Relaxed structures: TiSi

Films of TiSi with (001) faces were cut to different thicknesses. Each has the bulk's composition, and bare surfaces. The in-plane lattice was held at the bulk's, and all atoms relaxed.

The (001) surface of TiSi (Pnma), 5.0 Å film, relaxed in PBE (GPAW):
8
Lattice="6.5379 0 0 0 3.6504 0 0 0 16.9634" pbc="T T F"
Si 2.976 2.738 6.302
Ti 1.098 0.913 6.846
Si 3.587 0.913 7.72
Ti 5.415 2.738 8.01
Ti 2.146 2.738 8.954
Si 0.318 0.913 9.244
Ti 4.367 0.913 10.118
Si 6.245 2.738 10.661

The (001) surface of TiSi (Pnma), 7.5 Å film, relaxed in PBE (GPAW):
12
Lattice="6.5379 0 0 0 3.6504 0 0 0 19.4668" pbc="T T F"
Si 3.072 2.738 6.413
Ti 1.153 0.913 6.723
Si 3.581 0.913 7.87
Ti 5.456 2.738 7.853
Si 0.299 0.913 9.035
Ti 2.133 2.738 9.102
Ti 4.405 0.913 10.365
Si 6.239 2.738 10.432
Ti 1.082 0.913 11.614
Si 2.957 2.738 11.597
Ti 5.385 2.738 12.744
Si 3.466 0.913 13.054
